Orthorhombic Cr2TaNbO8 from first principles

Cr2TaNbO8 was modelled from CrTaO4 (I41md) by replacing 50% of the Ta by Nb in an ordered pattern.

How was it computed?
We optimised the atoms and lattice with plane-wave PBEsol in Quantum ESPRESSO, keeping the symmetry. We then ran the hybrid HSE03 (VASP) and PBE+rVV10L+U (VASP; U = 3 eV on Cr d) on the result.

Computing times, on virtual CPUs of a shared server
Method | k-points | One run
PBEsol (Quantum ESPRESSO) | 5×5×5 | 2.9 min on 8 CPUs
PBE+rVV10L+U (VASP) | 5×5×5 | not given
r2SCAN (VASP) | 5×5×5 | not given
HSE03 (VASP) | 3×3×3 | not given
One run is the wall time to compute the 12-atom cell from scratch, at fixed geometry with those k-points, plus any analysis of its bands, orbitals and charges, which differs between methods.

Bulk Cr2TaNbO8 was computed with parallel spins. At its relaxed geometry under PBEsol, one antiparallel start ends about 15 meV per magnetic atom higher, and no other order was tried.

Where are the atoms?
The crystal is orthorhombic (Imm2). Its primitive cell in POSCAR format:
Cr2TaNbO8
1.0
-5.5187 0.0054 0.0032
2.3041 -5.0146 -0.0032
1.6046 2.5064 4.6475
O Cr Nb Ta
8 2 1 1
Direct
0.0519 0.7472 0.3047
0.5452 0.2465 0.2987
0.4969 0.3016 0.8047
0.9959 0.794 0.798
0.4969 0.6922 0.1953
0.9959 0.1979 0.202
0.4424 0.7472 0.6953
0.9478 0.2465 0.7013
0.2511 0.2511 0
0.0008 0.5008 0.5
0.764 0.764 0
0.5109 0.0109 0.5

What is known of its stability?
At 0 K, the machine-learned potential MACE-MPA-0 finds no imaginary vibration at the zone centre.

What does the calculation predict?
Property | Method and value
Band gap (eV) | PBEsol gives 0.63, HSE03 gives 3.02, PBE+rVV10L+U gives 1.95
Formation energy (eV/atom) | PBEsol gives −2.484
Spin moment per atom (μB) | PBEsol gives 0.50, HSE03 gives 0.50, PBE+rVV10L+U gives 0.50
Volume per atom (Å³) | PBEsol gives 10.71

In PBEsol the valence edge is mainly Cr d and O p; the conduction edge is mainly Nb d and Cr d.

What has been measured?
A sample of this composition has been made, with a cell that fits P42/mnm (Zhang et al., 2025).